Relaxed structures: Ti2W5

A uniaxial stress strained Ti2W5 along [001]. Positive strain is tensile. Indices refer to the conventional cell of the ordered crystal (Fmmm). On the cubic axes of the simpler crystal in which Ti and W aren't told apart, [001] is of the type <110>. The atoms and the rest of the lattice relaxed, so that the only stress is the imposed one.

Ti2W5 (Fmmm), relaxed in PBEsol (VASP):
{"group": "Fmmm", "cell": {"a": 3.144, "b": 4.485, "c": 31.126}, "sites": [["Ti", "8i", 0, 0, 0.429], ["W", "4a", 0, 0, 0], ["W", "8i", 0, 0, 0.1431], ["W", "8i", 0, 0, 0.2858]]}

Ti2W5 (Fmmm), -0.75% uniaxial strain along [001], relaxed in PBEsol (VASP):
{"group": "Fmmm", "cell": {"a": 3.151, "b": 4.496, "c": 30.892}, "sites": [["Ti", "8i", 0, 0, 0.4291], ["W", "4a", 0, 0, 0], ["W", "8i", 0, 0, 0.1429], ["W", "8i", 0, 0, 0.2858]]}

Ti2W5 (Fmmm), +0.75% uniaxial strain along [001], relaxed in PBEsol (VASP):
{"group": "Fmmm", "cell": {"a": 3.138, "b": 4.475, "c": 31.359}, "sites": [["Ti", "8i", 0, 0, 0.4288], ["W", "4a", 0, 0, 0], ["W", "8i", 0, 0, 0.1433], ["W", "8i", 0, 0, 0.2857]]}

Ti2W5 (Fmmm), +1.5% uniaxial strain along [001], relaxed in PBEsol (VASP):
{"group": "Fmmm", "cell": {"a": 3.132, "b": 4.465, "c": 31.593}, "sites": [["Ti", "8i", 0, 0, 0.4287], ["W", "4a", 0, 0, 0], ["W", "8i", 0, 0, 0.1434], ["W", "8i", 0, 0, 0.2856]]}

Ti2W5 (Fmmm), +1.5% uniaxial strain along [001], other dimensions held, relaxed in PBEsol (VASP):
{"group": "Fmmm", "cell": {"a": 3.144, "b": 4.485, "c": 31.593}, "sites": [["Ti", "8i", 0, 0, 0.4286], ["W", "4a", 0, 0, 0], ["W", "8i", 0, 0, 0.1436], ["W", "8i", 0, 0, 0.2856]]}
